Orthorhombic MoSnSe4 from first principles

MoSnSe4 was derived from WSnS4 (Pmmn; itself made from WS2 by substitution) by replacing W by Mo, then replacing S by Se.

The geometry is from r2SCAN+rVV10 (VASP, 450 eV cutoff) under symmetry constraints. Single-point runs followed with the hybrid HSE06 (VASP).

Computing times, on virtual CPUs of a shared Intel Xeon server
Method | k-points | One run
r2SCAN+rVV10 (VASP) | 10×3×5 | 3.7 min on 8 CPUs
r2SCAN-L (VASP) | 10×3×5 | 2.8 min on 4 CPUs
HSE06 (VASP) | 10×4×6 | 1.7 h on 16 CPUs
One run is the wall time to compute the 12-atom cell from scratch, at fixed geometry with those k-points, plus any analysis of its bands, orbitals and charges, which differs between methods. HSE06 (VASP) takes its exact exchange from every second k-point along each axis.

HSE06 tends to make a metal's bands too wide and its moments too large, so a GGA is often nearer to measurement. The density of states is a broadened average over interpolated bands, and can be 20% or more from the value at the Fermi level itself.

The crystal is orthorhombic (Pmmn). Its primitive cell in JSON:
{"lattice_angstrom": [[3.4788, 0.0, 0.0], [0.0, 12.4581, 0.0], [0.0, 0.0, 6.5671]], "species": ["Se", "Se", "Se", "Se", "Se", "Se", "Se", "Se", "Sn", "Sn", "Mo", "Mo"], "fractional": [[0.5, 0.3704, 0.5548], [0.5, 0.8666, 0.8822], [0.5, 0.6296, 0.5548], [0.5, 0.1334, 0.8822], [0.0, 0.3666, 0.1178], [0.0, 0.8704, 0.4452], [0.0, 0.6334, 0.1178], [0.0, 0.1296, 0.4452], [0.5, 0.5, 0.9084], [0.0, 0.0, 0.0916], [0.5, 0.0, 0.5903], [0.0, 0.5, 0.4097]]}

Formation energy (eV/atom): r2SCAN+rVV10 gives −0.301
Volume per atom (Å³): r2SCAN+rVV10 gives 23.72
Density of states within 0.4 eV of E_F (states/eV per atom): r2SCAN+rVV10 gives 0.44, HSE06 gives 0.28

It has no band gap in r2SCAN+rVV10, and the states at the Fermi level are mainly Se p and Mo d. It has none in HSE06 either.